Relaxed structures: Al2PAs

The amount of Sn in Al2PAs was varied, by putting it in place of one As atom in cells of 28 and 16 atoms. In each cell the atoms and the lattice relaxed.

Sn substituting for As in Al2PAs (R3m), 14.3% Sn, relaxed in r2SCAN (VASP):
{"group": "R3", "cell": {"a": 10.457, "c": 19.589}, "sites": [["Al", "3a", 0, 0, 0.0682], ["Al", "3a", 0, 0, 0.5814], ["Al", "9b", 0.0468, 0.8065, 0.7362], ["Al", "9b", 0.0491, 0.8099, 0.241], ["Al", "9b", 0.1339, 0.4174, 0.0645], ["Al", "9b", 0.1447, 0.4283, 0.5726], ["As", "9b", 0.0475, 0.8113, 0.1147], ["As", "9b", 0.1442, 0.431, 0.4465], ["P", "3a", 0, 0, 0.9461], ["P", "9b", 0.0482, 0.807, 0.6157], ["P", "9b", 0.1409, 0.4252, 0.9438], ["Sn", "3a", 0, 0, 0.4499]]}

Sn substituting for As in Al2PAs (R3m), 14.3% Sn, relaxed in PBEsol (VASP):
{"group": "R3", "cell": {"a": 10.449, "c": 19.605}, "sites": [["Al", "3a", 0, 0, 0.2961], ["Al", "3a", 0, 0, 0.7823], ["Al", "9b", 0.0469, 0.8063, 0.4504], ["Al", "9b", 0.0494, 0.8101, 0.9554], ["Al", "9b", 0.1345, 0.418, 0.7785], ["Al", "9b", 0.1448, 0.4283, 0.2868], ["As", "9b", 0.0479, 0.8115, 0.8292], ["As", "9b", 0.1441, 0.4308, 0.1608], ["P", "3a", 0, 0, 0.6603], ["P", "9b", 0.0483, 0.8071, 0.3299], ["P", "9b", 0.141, 0.425, 0.6579], ["Sn", "3a", 0, 0, 0.1646]]}

Sn substituting for As in Al2PAs (R3m), 14.3% Sn, relaxed in PBE (CP2K):
{"group": "R3", "cell": {"a": 10.55, "c": 19.775}, "sites": [["Al", "3a", 0, 0, 0.2175], ["Al", "3a", 0, 0, 0.7042], ["Al", "9b", 0.0496, 0.2383, 0.3797], ["Al", "9b", 0.0499, 0.2491, 0.8881], ["Al", "9b", 0.1398, 0.7135, 0.2164], ["Al", "9b", 0.1432, 0.7158, 0.7112], ["As", "9b", 0.0464, 0.2357, 0.506], ["As", "9b", 0.1446, 0.7142, 0.8377], ["P", "3a", 0, 0, 0.3396], ["P", "9b", 0.0491, 0.2416, 0.0086], ["P", "9b", 0.1406, 0.7149, 0.3367], ["Sn", "3a", 0, 0, 0.8357]]}

Sn substituting for As in Al2PAs (R3m), 25% Sn, relaxed in r2SCAN (VASP):
{"group": "R3m", "cell": {"a": 7.912, "c": 19.844}, "sites": [["Al", "3a", 0, 0, 0.0034], ["Al", "3a", 0, 0, 0.4923], ["Al", "9b", 0.0112, 0.5056, 0.0064], ["Al", "9b", 0.1671, 0.3341, 0.831], ["As", "9b", 0.0009, 0.5004, 0.624], ["P", "3a", 0, 0, 0.1247], ["P", "9b", 0.1672, 0.3343, 0.4584], ["Sn", "3a", 0, 0, 0.6203]]}

Sn substituting for As in Al2PAs (R3m), 25% Sn, relaxed in PBEsol (VASP):
{"group": "R3m", "cell": {"a": 7.901, "c": 19.872}, "sites": [["Al", "3a", 0, 0, 0.0083], ["Al", "3a", 0, 0, 0.4964], ["Al", "9b", 0.001, 0.5005, 0.0022], ["Al", "9b", 0.1717, 0.3433, 0.8267], ["As", "9b", 0.167, 0.3339, 0.2094], ["P", "3a", 0, 0, 0.3753], ["P", "9b", 0.0016, 0.5008, 0.3749], ["Sn", "3a", 0, 0, 0.8806]]}

Sn substituting for As in Al2PAs (R3m), 25% Sn, relaxed in PBE (CP2K):
{"group": "R3m", "cell": {"a": 7.983, "c": 20.042}, "sites": [["Al", "3a", 0, 0, 0.0035], ["Al", "3a", 0, 0, 0.4924], ["Al", "9b", 0.0107, 0.5054, 0.0066], ["Al", "9b", 0.1671, 0.3342, 0.8308], ["As", "9b", 0.0005, 0.5002, 0.6241], ["P", "3a", 0, 0, 0.1246], ["P", "9b", 0.167, 0.3339, 0.4583], ["Sn", "3a", 0, 0, 0.6201]]}
